Crystal record: Fe2Rh2GeSi (Pmc21)

This crystal was modelled from Mn2Rh2GeSi (Pmc21; itself made from Mn2Co2SiGe by substitution) by replacing Mn by Fe.

Method
We optimised the atoms and lattice with plane-wave PBEsol in our DFT code, keeping the symmetry. We then ran r2SCAN (our DFT code) and LDA (VASP) on the result.

Computing times, on virtual CPUs of a shared Intel Xeon (Granite Rapids) server
Method | k-points | One run
PBEsol (our DFT code) | 8×4×5 | 2.1 min on 6 CPUs
LDA (VASP) | 8×4×5 | not given
r2SCAN (our DFT code) | 8×4×5 | 4.8 min on 2 CPUs
One run is the wall time to compute the 12-atom cell from scratch, at fixed geometry with those k-points, plus any analysis of its bands, orbitals and charges, which differs between methods.

The cell's proportions changed by 23% as it relaxed. The density of states is a broadened average over interpolated bands, and can be 20% or more from the value at the Fermi level itself. Bulk Fe2Rh2GeSi was computed with parallel spins. At its relaxed geometry under PBEsol, the lower of two antiparallel starts ends about 35 meV per magnetic atom higher, and no other order was tried.

Properties
Property | Method and value
Formation energy (eV/atom) | PBEsol gives −0.408
Spin moment per atom (μB) | PBEsol gives 0.78, r2SCAN gives 0.91, LDA gives 0.69
Volume per atom (Å³) | PBEsol gives 12.52
Density of states within 0.4 eV of E_F (states/eV per atom) | PBEsol gives 0.90, r2SCAN gives 0.58, LDA gives 1.02

It has no band gap in PBEsol, and the states at the Fermi level are mainly Fe d and Rh d. The machine-learned potential SevenNet-0 has no result, as it relaxes the parent to another structure.

Structure
The crystal is orthorhombic, Pmc21 (No. 26), with a = 3.896 Å, b = 7.702 Å, c = 5.006 Å. Its sites are Si 2b (1/2, 0.366, 0.199); Fe 2b (1/2, 0.021, 0.050), 2a (0, 0.523, 0.458); Ge 2a (0, 0.134, 0.801); Rh 2b (1/2, 0.681, 0.185), 2a (0, 0.198, 0.307).